Relaxed structures: SnGeSi4

A uniaxial stress strained SnGeSi4 along [010]. Positive strain is tensile. Indices refer to the conventional cell of the ordered crystal (P-1). The atoms and the rest of the lattice relaxed, so that the only stress is the imposed one.

SnGeSi4 (P-1), -0.5% uniaxial strain along [010], relaxed in PBEsol:
{"group": "P-1", "cell": {"a": 6.875, "b": 6.903, "c": 6.927, "alpha": 99.56, "beta": 99.68, "gamma": 119.74}, "sites": [["Ge", "2i", 0.2746, 0.0832, 0.3183], ["Si", "2i", 0.0795, 0.5619, 0.6806], ["Si", "2i", 0.1032, 0.2687, 0.7905], ["Si", "2i", 0.378, 0.2052, 0.684], ["Si", "2i", 0.4332, 0.9376, 0.8159], ["Sn", "2i", 0.2297, 0.3982, 0.1835]]}

SnGeSi4 (P-1), -1% uniaxial strain along [010], relaxed in PBEsol:
{"group": "P-1", "cell": {"a": 6.841, "b": 6.902, "c": 6.934, "alpha": 99.6, "beta": 99.71, "gamma": 119.58}, "sites": [["Ge", "2i", 0.2745, 0.0832, 0.3185], ["Si", "2i", 0.0797, 0.5619, 0.6804], ["Si", "2i", 0.1031, 0.2689, 0.7906], ["Si", "2i", 0.3783, 0.2051, 0.6838], ["Si", "2i", 0.433, 0.9376, 0.8161], ["Sn", "2i", 0.23, 0.3981, 0.1833]]}

SnGeSi4 (P-1), -1.5% uniaxial strain along [010], relaxed in PBEsol:
{"group": "P-1", "cell": {"a": 6.806, "b": 6.902, "c": 6.94, "alpha": 99.63, "beta": 99.75, "gamma": 119.42}, "sites": [["Ge", "2i", 0.2742, 0.0833, 0.3186], ["Si", "2i", 0.0799, 0.562, 0.6802], ["Si", "2i", 0.1031, 0.2691, 0.7908], ["Si", "2i", 0.3786, 0.205, 0.6836], ["Si", "2i", 0.4328, 0.9375, 0.8163], ["Sn", "2i", 0.2302, 0.398, 0.183]]}

SnGeSi4 (P-1), -1.5% uniaxial strain along [010], other dimensions held, relaxed in PBEsol:
{"group": "P-1", "cell": {"a": 6.806, "b": 6.878, "c": 6.918, "alpha": 99.7, "beta": 99.51, "gamma": 119.52}, "sites": [["Ge", "2i", 0.2745, 0.0833, 0.3186], ["Si", "2i", 0.0799, 0.562, 0.6802], ["Si", "2i", 0.1029, 0.269, 0.7907], ["Si", "2i", 0.3784, 0.205, 0.6836], ["Si", "2i", 0.4327, 0.9376, 0.8164], ["Sn", "2i", 0.2303, 0.3979, 0.183]]}
